Relaxed structures from a DFT study of interstitial Na in HfO2 (P42/nmc)

They can include metastable forms and reference structures, such as a clean host or a free molecule. Learned potentials proposed many of the starting structures, and made any amorphous part.

A periodic cell (Hf20NaO40, net moment 1 μB), relaxed in HSE06:
61
Lattice="3.5764 7.1528 -5.2019 3.5764 7.1528 5.2019 7.1528 -3.5764 -5.2019" pbc="T T T"
O 9.78 2.689 -8.055
O 8.004 4.415 -7.536
Hf 9.858 4.421 -6.549
Hf 6.299 4.496 -6.44
O 6.298 6.356 -5.555
O 6.237 2.643 -5.462
O 9.961 2.689 -5.484
O 13.379 9.749 -5.465
O 9.852 6.147 -5.379
O 8.262 0.923 -5.018
O 8.008 4.397 -4.955
O 4.518 4.461 -5.031
O 11.46 8.061 -4.893
O 8.251 8.014 -4.824
Hf 8.136 9.941 -3.965
Hf 7.848 -0.699 -3.862
Hf 8.009 2.599 -3.879
Hf 4.537 2.702 -3.908
Hf 8.15 6.111 -3.869
Hf 4.327 6.167 -3.923
Hf 11.607 6.307 -3.882
Na 6.219 8.072 -3.925
Hf 11.591 9.863 -3.915
O 6.242 6.057 -3.03
O 6.275 10.025 -2.961
O 2.692 2.611 -2.928
O 9.837 2.58 -2.896
O 6.266 2.855 -2.865
O 9.83 9.743 -2.852
O 9.851 6.289 -2.782
O 6.204 -1.032 -2.706
O 4.57 0.949 -2.354
O 4.401 4.467 -2.421
O 8.167 11.66 -2.424
O 7.991 0.924 -2.303
O 8.124 4.49 -2.324
O 4.553 7.97 -2.294
O 7.928 8.006 -2.295
O 11.635 7.988 -2.335
Hf 2.705 0.888 -1.555
Hf 6.331 11.614 -1.458
Hf 6.239 4.509 -1.434
Hf 9.774 8.063 -1.382
Hf 2.673 4.419 -1.266
Hf 9.86 4.477 -1.176
Hf 6.249 0.85 -1.139
Hf 6.232 8.09 -1.093
O 2.807 2.556 -0.339
O 6.266 2.758 -0.274
O 6.271 6.227 -0.311
O 6.187 9.944 -0.277
O 9.798 6.34 -0.217
O 4.474 4.486 0.175
O 8.148 4.489 0.29
O 4.563 8.066 0.32
O 7.918 8.087 0.279
O 0.683 0.905 0.357
Hf 4.456 6.251 1.26
Hf 8.115 6.296 1.293
O 6.302 6.363 2.246
O 4.415 8.011 2.87

A periodic cell (Hf20NaO40, charge +1), relaxed in DD-RSH-CAM:
61
Lattice="3.5764 7.1528 -5.2019 3.5764 7.1528 5.2019 7.1528 -3.5764 -5.2019" pbc="T T T"
O 9.806 2.73 -8.057
O 8.025 4.497 -7.546
Hf 9.871 4.443 -6.563
Hf 6.288 4.506 -6.443
O 6.232 2.658 -5.473
O 9.867 2.704 -5.474
O 6.26 6.36 -5.536
O 13.419 9.758 -5.47
O 9.852 6.172 -5.408
O 8.099 0.921 -4.958
O 8.003 4.441 -4.96
O 4.516 4.451 -5.014
O 11.512 8.057 -4.923
O 8.233 8.035 -4.823
Hf 7.937 -0.779 -3.878
Hf 4.507 2.695 -3.915
Hf 8.049 2.683 -3.901
Hf 4.357 6.149 -3.936
Hf 8.16 6.142 -3.88
Hf 11.611 6.293 -3.9
Na 6.262 8.045 -3.907
Hf 11.623 9.835 -3.919
Hf 8.163 9.943 -3.942
O 6.251 6.072 -2.99
O 6.271 10.015 -2.985
O 2.678 2.603 -2.925
O 9.827 2.565 -2.891
O 6.272 2.795 -2.89
O 9.863 9.784 -2.854
O 6.242 -0.942 -2.798
O 9.856 6.301 -2.799
O 4.386 4.457 -2.406
O 8.137 11.634 -2.408
O 4.545 0.93 -2.329
O 7.971 0.888 -2.343
O 8.13 4.473 -2.345
O 4.573 8.044 -2.28
O 7.947 8.04 -2.278
O 11.649 8.016 -2.341
Hf 2.687 0.894 -1.535
Hf 6.242 4.488 -1.447
Hf 9.801 8.071 -1.364
Hf 6.282 11.609 -1.443
Hf 6.242 0.874 -1.162
Hf 2.658 4.435 -1.244
Hf 9.856 4.492 -1.164
Hf 6.26 8.047 -1.073
O 2.691 2.581 -0.331
O 6.256 2.762 -0.269
O 6.3 6.187 -0.285
O 6.222 9.908 -0.283
O 9.823 6.344 -0.205
O 4.43 4.49 0.189
O 8.161 4.461 0.278
O 4.553 8.042 0.315
O 7.969 8.055 0.314
O 0.714 0.905 0.378
Hf 4.437 6.249 1.284
Hf 8.063 6.228 1.301
O 6.266 6.336 2.276
O 4.403 8.006 2.876

A periodic cell (Hf20NaO40, net moment 1 μB), relaxed in DD-RSH-CAM:
61
Lattice="3.5764 7.1528 -5.2019 3.5764 7.1528 5.2019 7.1528 -3.5764 -5.2019" pbc="T T T"
O 9.884 2.805 -8.074
O 7.982 4.445 -7.562
Hf 9.855 4.465 -6.63
Hf 6.248 4.488 -6.473
O 5.996 6.37 -5.637
O 9.792 2.753 -5.458
O 13.469 9.734 -5.484
O 6.29 2.675 -5.445
O 9.903 6.164 -5.412
O 4.48 4.366 -5.043
O 7.837 4.582 -5.032
O 8.173 0.905 -4.84
O 8.266 8.005 -4.827
O 11.477 8.047 -4.807
Hf 8.069 2.844 -4.001
Hf 4.388 6.114 -4.034
Hf 11.592 6.136 -4.005
Na 6.308 7.997 -3.975
Hf 8.145 10.001 -4.022
Hf 4.499 2.671 -3.855
Hf 7.91 -0.788 -3.761
Hf 8.338 6.128 -3.773
Hf 11.614 9.807 -3.808
O 6.231 6.053 -3.051
O 6.341 9.924 -2.963
O 2.602 2.619 -2.912
O 6.314 2.76 -2.875
O 6.15 -0.963 -2.785
O 9.706 2.435 -2.843
O 9.775 9.808 -2.844
O 10.027 6.416 -2.688
O 8.096 11.678 -2.451
O 4.368 4.423 -2.435
O 4.521 0.983 -2.326
O 8.142 4.5 -2.321
O 7.999 7.89 -2.288
O 4.57 8.157 -2.305
O 7.968 0.654 -2.179
O 11.668 8.301 -2.198
Hf 2.647 0.891 -1.575
Hf 6.221 4.506 -1.492
Hf 6.287 11.566 -1.415
Hf 9.801 8.081 -1.324
Hf 2.654 4.451 -1.214
Hf 6.233 0.903 -1.135
Hf 9.853 4.506 -1.09
Hf 6.294 8.041 -1.149
O 6.528 6.171 -0.401
O 2.825 2.585 -0.345
O 6.248 2.796 -0.269
O 6.184 9.857 -0.268
O 9.819 6.365 -0.151
O 4.451 4.592 0.148
O 4.654 7.928 0.226
O 8.246 4.412 0.316
O 8.001 8.095 0.295
O 0.728 0.951 0.357
Hf 8.02 6.217 1.227
Hf 4.28 6.287 1.372
O 6.246 6.381 2.195
O 4.353 7.947 2.828

A periodic cell (Hf20NaO40, charge -1), relaxed in DD-RSH-CAM:
61
Lattice="3.5764 7.1528 -5.2019 3.5764 7.1528 5.2019 7.1528 -3.5764 -5.2019" pbc="T T T"
O 9.891 2.802 -8.06
O 7.986 4.442 -7.557
O 8.082 1.207 -7.354
Hf 9.85 4.47 -6.577
Hf 6.232 4.51 -6.506
O 5.956 6.384 -5.657
O 9.77 2.705 -5.475
O 13.465 9.736 -5.472
O 6.274 2.71 -5.45
O 9.917 6.216 -5.441
O 7.803 4.639 -5.07
O 4.463 4.378 -5.04
O 8.145 0.908 -4.808
O 8.267 8.01 -4.848
O 11.5 8.034 -4.772
Hf 8.106 2.924 -4.016
Hf 11.547 6.038 -4.014
Hf 4.381 6.135 -4.031
Na 6.324 7.983 -4.001
Hf 8.14 10.023 -4.019
Hf 4.502 2.673 -3.872
Hf 7.899 -0.797 -3.751
Hf 8.407 6.108 -3.775
Hf 11.626 9.796 -3.794
O 6.221 6.064 -3.055
O 6.346 9.892 -2.96
O 2.592 2.61 -2.92
O 6.328 2.76 -2.876
O 6.14 -0.985 -2.791
O 9.641 2.4 -2.784
O 9.768 9.838 -2.849
O 10.062 6.444 -2.653
O 8.059 11.683 -2.452
O 4.361 4.409 -2.44
O 4.539 0.986 -2.346
O 8.118 4.522 -2.314
O 8.032 7.889 -2.303
O 4.562 8.149 -2.302
O 7.97 0.581 -2.131
Hf 2.678 0.891 -1.588
Hf 6.203 4.512 -1.499
Hf 6.276 11.553 -1.375
Hf 9.805 8.089 -1.288
Hf 2.648 4.434 -1.224
Hf 6.315 8.029 -1.188
Hf 6.242 0.936 -1.142
Hf 9.847 4.503 -1.11
O 6.598 6.163 -0.438
O 2.82 2.581 -0.346
O 6.256 2.81 -0.265
O 6.217 9.822 -0.265
O 9.818 6.352 -0.154
O 4.452 4.61 0.145
O 4.71 7.876 0.175
O 8.268 4.397 0.323
O 8.034 8.091 0.286
O 0.71 0.952 0.366
Hf 8.018 6.199 1.222
Hf 4.175 6.339 1.387
O 6.242 6.369 2.179
O 4.383 7.941 2.849

A periodic cell (Hf20NaO40, net moment 1 μB), relaxed in DD-RSH-CAM:
61
Lattice="3.5764 7.1528 -5.2019 3.5764 7.1528 5.2019 7.1528 -3.5764 -5.2019" pbc="T T T"
O 9.781 2.69 -8.06
O 8.002 4.413 -7.53
Hf 9.857 4.424 -6.552
Hf 6.297 4.494 -6.437
O 6.298 6.356 -5.56
O 6.235 2.64 -5.466
O 9.964 2.693 -5.489
O 13.382 9.749 -5.469
O 9.851 6.148 -5.381
O 8.267 0.927 -5.014
O 4.519 4.46 -5.025
O 8.007 4.399 -4.949
O 11.456 8.061 -4.889
O 8.247 8.014 -4.82
Hf 8.135 9.94 -3.965
Hf 7.848 -0.698 -3.863
Hf 8.011 2.602 -3.88
Hf 4.535 2.702 -3.908
Hf 8.149 6.114 -3.869
Hf 4.329 6.168 -3.923
Hf 11.608 6.306 -3.883
Na 6.217 8.075 -3.925
Hf 11.592 9.862 -3.914
O 6.242 6.06 -3.034
O 6.278 10.025 -2.965
O 2.692 2.608 -2.93
O 9.837 2.576 -2.902
O 6.266 2.858 -2.872
O 9.829 9.742 -2.858
O 9.851 6.291 -2.788
O 6.202 -1.037 -2.71
O 4.401 4.467 -2.418
O 8.167 11.66 -2.42
O 4.571 0.948 -2.349
O 7.99 0.925 -2.301
O 8.125 4.493 -2.32
O 4.555 7.969 -2.288
O 7.928 8.005 -2.29
O 11.637 7.986 -2.331
Hf 2.705 0.888 -1.557
Hf 6.329 11.613 -1.461
Hf 6.238 4.507 -1.438
Hf 9.775 8.061 -1.386
Hf 2.673 4.422 -1.263
Hf 9.86 4.477 -1.173
Hf 6.248 0.851 -1.135
Hf 6.233 8.087 -1.09
O 2.809 2.556 -0.345
O 6.264 2.758 -0.277
O 6.27 6.224 -0.315
O 6.187 9.944 -0.283
O 9.797 6.34 -0.22
O 4.473 4.486 0.18
O 8.152 4.488 0.296
O 4.568 8.066 0.324
O 7.915 8.086 0.285
O 0.683 0.901 0.361
Hf 4.457 6.251 1.259
Hf 8.114 6.294 1.293
O 6.302 6.367 2.242
O 4.414 8.012 2.874
